Relaxed structures: NbW2MoSe8

In NbW2MoSe8, one W atom in 4 (site 2 of 2) was replaced by Fe, Ga or Sb. All runs used one cell of 24 atoms, in which the atoms and the lattice relaxed.

Fe substituting for W (site 2 of 2) in NbW2MoSe8 (Pmm2), 1 in 4, relaxed in PBE+D3(BJ) (VASP) (doubtful):
{"group": "Amm2", "cell": {"a": 12.723, "b": 6.59, "c": 11.398}, "sites": [["Fe", "2b", 0.5, 0, 0.17], ["Mo", "2a", 0, 0, 0.3328], ["Mo", "2a", 0, 0, 0.8328], ["Nb", "4e", 0.5, 0.248, 0.4166], ["Se", "4c", 0.1313, 0, 0.1658], ["Se", "4c", 0.1318, 0, 0.6656], ["Se", "4c", 0.365, 0, 0.8317], ["Se", "4c", 0.368, 0, 0.3264], ["Se", "8f", 0.1319, 0.2497, 0.4157], ["Se", "8f", 0.3719, 0.2403, 0.0893], ["W", "2b", 0.5, 0, 0.6682], ["W", "4d", 0, 0.25, 0.582]]}

Ga substituting for W (site 2 of 2) in NbW2MoSe8 (Pmm2), 1 in 4, relaxed in PBE+D3(BJ) (VASP):
{"group": "Amm2", "cell": {"a": 12.706, "b": 6.765, "c": 11.451}, "sites": [["Ga", "2b", 0.5, 0, 0.1606], ["Mo", "2a", 0, 0, 0.3333], ["Mo", "2a", 0, 0, 0.8335], ["Nb", "4e", 0.5, 0.2444, 0.4221], ["Se", "4c", 0.1302, 0, 0.1653], ["Se", "4c", 0.1302, 0, 0.6656], ["Se", "4c", 0.3655, 0, 0.3326], ["Se", "4c", 0.3694, 0, 0.8341], ["Se", "8f", 0.1306, 0.2499, 0.4153], ["Se", "8f", 0.3634, 0.2381, 0.586], ["W", "2b", 0.5, 0, 0.6638], ["W", "4d", 0, 0.2499, 0.5822]]}

Sb substituting for W (site 2 of 2) in NbW2MoSe8 (Pmm2), 1 in 4, relaxed in PBE+D3(BJ) (VASP):
{"group": "Amm2", "cell": {"a": 12.659, "b": 6.798, "c": 11.702}, "sites": [["Mo", "2a", 0, 0, 0.3335], ["Mo", "2a", 0, 0, 0.8335], ["Nb", "4e", 0.5, 0.2416, 0.4189], ["Sb", "2b", 0.5, 0, 0.1703], ["Se", "4c", 0.1296, 0, 0.6662], ["Se", "4c", 0.1297, 0, 0.1661], ["Se", "4c", 0.3595, 0, 0.3439], ["Se", "4c", 0.3704, 0, 0.8306], ["Se", "8f", 0.1297, 0.2497, 0.9162], ["Se", "8f", 0.3631, 0.2331, 0.5798], ["W", "2b", 0.5, 0, 0.6623], ["W", "4d", 0, 0.25, 0.0825]]}
